Relaxed structures: Cd3HgSe4

In Cd3HgSe4, every Hg atom was replaced by Mg or Zn. Each began in the structure of Cd3HgSe4, and the atoms and the lattice relaxed within its symmetry.

Cd3MgSe4 (R-3m), relaxed in r2SCAN:
{"group": "R-3m", "cell": {"a": 3.985, "c": 39.076}, "sites": [["Cd", "3b", 0, 0, 0.5], ["Cd", "6c", 0, 0, 0.2513], ["Mg", "3a", 0, 0, 0], ["Se", "6c", 0, 0, 0.1243], ["Se", "6c", 0, 0, 0.3727]]}

Cd3MgSe4 (R-3m), relaxed in PBEsol:
{"group": "R-3m", "cell": {"a": 3.952, "c": 38.719}, "sites": [["Cd", "3b", 0, 0, 0.5], ["Cd", "6c", 0, 0, 0.2512], ["Mg", "3a", 0, 0, 0], ["Se", "6c", 0, 0, 0.1244], ["Se", "6c", 0, 0, 0.373]]}

Cd3ZnSe4 (R-3m), unstable to distortion according to a learned potential, relaxed in PBEsol:
{"group": "R-3m", "cell": {"a": 3.909, "c": 38.573}, "sites": [["Cd", "3b", 0, 0, 0.5], ["Cd", "6c", 0, 0, 0.2524], ["Se", "6c", 0, 0, 0.1238], ["Se", "6c", 0, 0, 0.3706], ["Zn", "3a", 0, 0, 0]]}
